Computed properties of Cd3Hg5O8 (P1)

This crystal was built from HgO (Pnma) by replacing 37.5% of the Hg by Cd in an ordered pattern.

The geometry is from r2SCAN+D3(BJ) (VASP, 520 eV cutoff). Single-point runs followed with the hybrid HSE06+D3(BJ) (VASP). Values from rev-vdW-DF2 (VASP) follow a separate relaxation.

Computing times, on virtual CPUs of a shared Intel Xeon server
Method | k-points | One run
r2SCAN+D3(BJ) (VASP) | 5×5×4 | 4.3 min on 6 CPUs
rev-vdW-DF2 (VASP) | 5×5×4 | 2.2 min on 12 CPUs
HSE06+D3(BJ) (VASP) | 3×3×2 | 12 min on 16 CPUs
One run is the wall time to compute the 16-atom cell from scratch, at fixed geometry with those k-points, plus any analysis of its bands, orbitals and charges, which differs between methods.

Spin-orbit coupling is left out of the properties listed below, though the crystal holds Hg.

Property | Method and value
Band gap (eV) | r2SCAN+D3(BJ) gives 0.87, HSE06+D3(BJ) gives 1.58, rev-vdW-DF2 gives 0.59
Formation energy (eV/atom) | r2SCAN+D3(BJ) gives −0.728, rev-vdW-DF2 gives −0.683
Volume per atom (Å³) | r2SCAN+D3(BJ) gives 14.62, rev-vdW-DF2 gives 15.00
Harmonic-mean electron mass (m_e) | r2SCAN+D3(BJ) gives 1.070, rev-vdW-DF2 gives 1.366

In r2SCAN+D3(BJ) the gap is direct in this ordered cell; the valence edge is mainly O p and Hg d; the conduction edge is mainly O p and Hg d.

Its r2SCAN+D3(BJ) energy of mixing from HgO and CdO in the Pnma structure is +11 meV/atom.

The crystal is triclinic (P1). Its primitive cell in POSCAR format:
Cd3Hg5O8
1.0
0.0147 5.1166 3.4037
-0.0012 -5.0941 3.3684
6.7644 0.0105 0.0128
O Hg Cd
8 5 3
Direct
0.5066 0.7077 0.9196
0.9206 0.2337 0.8452
0.5636 0.2607 0.1633
0.0163 0.7919 0.0904
0.4313 0.2466 0.6617
0.9927 0.7016 0.5901
0.5142 0.8107 0.4018
0.0562 0.2439 0.3269
0.7286 0.0117 0.624
0.2454 0.503 0.626
0.7684 0.4893 0.3757
0.2323 0.0111 0.8764
0.2681 0.4883 0.1235
0.2541 0.0005 0.3706
0.7474 0.5009 0.8787
0.7542 0.9985 0.126